Relaxed structures: CaNiGa2

Films of CaNiGa2 with (001) faces were cut to different thicknesses. Each has the bulk's composition, and bare surfaces. The in-plane lattice was held at the bulk's, and all atoms relaxed.

CaNiGa2 (Cmcm), relaxed in r2SCAN:
{"group": "Cmcm", "cell": {"a": 4.004, "b": 10.345, "c": 6.935}, "sites": [["Ca", "4c", 0, 0.0546, 0.75], ["Ga", "8f", 0, 0.3342, 0.5572], ["Ni", "4c", 0, 0.2191, 0.25]]}

CaNiGa2 (Cmcm), relaxed in PBEsol:
{"group": "Cmcm", "cell": {"a": 3.995, "b": 10.145, "c": 6.898}, "sites": [["Ca", "4c", 0, 0.0567, 0.75], ["Ga", "8f", 0, 0.3384, 0.5562], ["Ni", "4c", 0, 0.2186, 0.25]]}

CaNiGa2 (Cmcm), relaxed in r2SCAN+rVV10:
{"group": "Cmcm", "cell": {"a": 3.997, "b": 10.262, "c": 6.899}, "sites": [["Ca", "4c", 0, 0.0553, 0.75], ["Ga", "8f", 0, 0.3357, 0.5569], ["Ni", "4c", 0, 0.2187, 0.25]]}

The (001) surface of CaNiGa2 (Cmcm), 6.9 Å film, relaxed in r2SCAN:
8
Lattice="4.0038 0 0 -2.0019 5.1725 0 0 0 19.1225" pbc="T T F"
Ga 0 3.52 6.689
Ca 0 0.623 7.652
Ni 2.002 2.995 7.819
Ga 0 3.432 9.28
Ga 2.002 1.74 9.842
Ni 0 2.178 11.304
Ca 2.002 4.55 11.47
Ga 2.002 1.652 12.433

The (001) surface of CaNiGa2 (Cmcm), 6.9 Å film, relaxed in PBEsol:
8
Lattice="3.9955 0 0 -1.9978 5.0724 0 0 0 19.1225" pbc="T T F"
Ga 0 3.462 6.68
Ca 0 0.616 7.682
Ni 1.998 2.926 7.821
Ga 0 3.421 9.289
Ga 1.998 1.652 9.834
Ni 0 2.146 11.301
Ca 1.998 4.457 11.44
Ga 1.998 1.611 12.442

The (001) surface of CaNiGa2 (Cmcm), 6.9 Å film, relaxed in r2SCAN+rVV10:
8
Lattice="3.9954 0 0 -1.9977 5.1316 0 0 0 19.1225" pbc="T T F"
Ga 0 3.489 6.69
Ca 0 0.615 7.662
Ni 1.998 2.964 7.821
Ga 0 3.42 9.282
Ga 1.998 1.712 9.84
Ni 0 2.167 11.301
Ca 1.998 4.517 11.46
Ga 1.998 1.643 12.433

The (001) surface of CaNiGa2 (Cmcm), 10.3 Å film, relaxed in r2SCAN:
12
Lattice="4.0038 0 0 -2.0019 5.1725 0 0 0 22.5718" pbc="T T F"
Ga 0 3.511 6.652
Ca 0 0.612 7.656
Ni 2.002 2.994 7.82
Ga 0 3.385 9.222
Ga 2.002 1.682 9.919
Ni 0 2.224 11.286
Ca 2.002 4.596 11.286
Ga 2.002 1.682 12.653
Ga 0 3.385 13.35
Ni 2.002 2.994 14.752
Ca 0 0.612 14.916
Ga 0 3.511 15.919

The (001) surface of CaNiGa2 (Cmcm), 10.3 Å film, relaxed in PBEsol:
12
Lattice="3.9955 0 0 -1.9978 5.0724 0 0 0 22.5718" pbc="T T F"
Ga 0 3.454 6.641
Ca 0 0.605 7.695
Ni 1.998 2.921 7.83
Ga 0 3.373 9.234
Ga 1.998 1.608 9.921
Ni 0 2.179 11.286
Ca 1.998 4.486 11.286
Ga 1.998 1.608 12.651
Ga 0 3.373 13.338
Ni 1.998 2.921 14.742
Ca 0 0.605 14.877
Ga 0 3.454 15.93

The (001) surface of CaNiGa2 (Cmcm), 10.3 Å film, relaxed in r2SCAN+rVV10:
12
Lattice="3.9954 0 0 -1.9977 5.1316 0 0 0 22.5718" pbc="T T F"
Ga 0 3.483 6.655
Ca 0 0.607 7.672
Ni 1.998 2.964 7.827
Ga 0 3.376 9.228
Ga 1.998 1.66 9.922
Ni 0 2.209 11.286
Ca 1.998 4.557 11.286
Ga 1.998 1.66 12.65
Ga 0 3.376 13.343
Ni 1.998 2.964 14.745
Ca 0 0.607 14.9
Ga 0 3.483 15.917

The (001) surface of CaNiGa2 (Cmcm), 13.8 Å film, relaxed in r2SCAN:
16
Lattice="4.0038 0 0 -2.0019 5.1725 0 0 0 26.0211" pbc="T T F"
Ga 0 3.433 6.648
Ca 0 0.549 7.662
Ni 2.002 2.927 7.809
Ga 0 3.387 9.24
Ga 2.002 1.672 9.916
Ni 0 2.235 11.322
Ca 2.002 4.589 11.294
Ga 2.002 1.681 12.604
Ga 0 3.491 13.418
Ca 0 0.584 14.727
Ni 2.002 2.937 14.699
Ga 0 3.501 16.105
Ga 2.002 1.786 16.781
Ni 0 2.245 18.212
Ca 2.002 4.623 18.359
Ga 2.002 1.739 19.373

The (001) surface of CaNiGa2 (Cmcm), 13.8 Å film, relaxed in PBEsol:
16
Lattice="3.9955 0 0 -1.9978 5.0724 0 0 0 26.0211" pbc="T T F"
Ga 0 3.396 6.647
Ca 0 0.558 7.703
Ni 1.998 2.87 7.826
Ga 0 3.373 9.256
Ga 1.998 1.605 9.924
Ni 0 2.191 11.324
Ca 1.998 4.482 11.303
Ga 1.998 1.609 12.614
Ga 0 3.463 13.407
Ca 0 0.59 14.718
Ni 1.998 2.882 14.697
Ga 0 3.468 16.097
Ga 1.998 1.699 16.765
Ni 0 2.202 18.195
Ca 1.998 4.514 18.318
Ga 1.998 1.676 19.374

The (001) surface of CaNiGa2 (Cmcm), 13.8 Å film, relaxed in r2SCAN+rVV10:
16
Lattice="3.9954 0 0 -1.9977 5.1316 0 0 0 26.0211" pbc="T T F"
Ga 0 3.408 6.662
Ca 0 0.546 7.684
Ni 1.998 2.9 7.825
Ga 0 3.372 9.255
Ga 1.998 1.648 9.926
Ni 0 2.215 11.328
Ca 1.998 4.547 11.3
Ga 1.998 1.654 12.608
Ga 0 3.478 13.413
Ca 0 0.585 14.721
Ni 1.998 2.916 14.693
Ga 0 3.484 16.095
Ga 1.998 1.759 16.766
Ni 0 2.232 18.196
Ca 1.998 4.586 18.337
Ga 1.998 1.724 19.359

The (001) surface of CaNiGa2 (Cmcm), 17.2 Å film, relaxed in r2SCAN:
20
Lattice="4.0038 0 0 -2.0019 5.1725 0 0 0 29.4703" pbc="T T F"
Ga 0 3.459 6.642
Ca 0 0.578 7.657
Ni 2.002 2.957 7.792
Ga 0 3.398 9.223
Ga 2.002 1.704 9.907
Ni 0 2.268 11.31
Ca 2.002 4.619 11.277
Ga 2.002 1.71 12.617
Ga 0 3.481 13.41
Ca 0 0.591 14.735
Ni 2.002 2.942 14.735
Ga 0 3.481 16.06
Ga 2.002 1.71 16.854
Ni 0 2.268 18.161
Ca 2.002 4.619 18.193
Ga 2.002 1.704 19.563
Ga 0 3.398 20.247
Ni 2.002 2.957 21.679
Ca 0 0.578 21.813
Ga 0 3.459 22.828

The (001) surface of CaNiGa2 (Cmcm), 17.2 Å film, relaxed in PBEsol:
20
Lattice="3.9955 0 0 -1.9978 5.0724 0 0 0 29.4703" pbc="T T F"
Ga 0 3.426 6.654
Ca 0 0.584 7.707
Ni 1.998 2.895 7.825
Ga 0 3.38 9.251
Ga 1.998 1.624 9.93
Ni 0 2.213 11.324
Ca 1.998 4.501 11.297
Ga 1.998 1.626 12.633
Ga 0 3.452 13.408
Ca 0 0.593 14.735
Ni 1.998 2.881 14.735
Ga 0 3.452 16.063
Ga 1.998 1.626 16.837
Ni 0 2.213 18.147
Ca 1.998 4.501 18.174
Ga 1.998 1.624 19.541
Ga 0 3.38 20.219
Ni 1.998 2.895 21.645
Ca 0 0.584 21.763
Ga 0 3.426 22.817

The (001) surface of CaNiGa2 (Cmcm), 17.2 Å film, relaxed in r2SCAN+rVV10:
20
Lattice="3.9954 0 0 -1.9977 5.1316 0 0 0 29.4703" pbc="T T F"
Ga 0 3.436 6.663
Ca 0 0.575 7.687
Ni 1.998 2.929 7.818
Ga 0 3.385 9.246
Ga 1.998 1.678 9.928
Ni 0 2.247 11.324
Ca 1.998 4.576 11.291
Ga 1.998 1.682 12.628
Ga 0 3.469 13.413
Ca 0 0.593 14.735
Ni 1.998 2.921 14.735
Ga 0 3.469 16.057
Ga 1.998 1.682 16.842
Ni 0 2.247 18.146
Ca 1.998 4.576 18.179
Ga 1.998 1.678 19.543
Ga 0 3.385 20.225
Ni 1.998 2.929 21.653
Ca 0 0.575 21.784
Ga 0 3.436 22.808
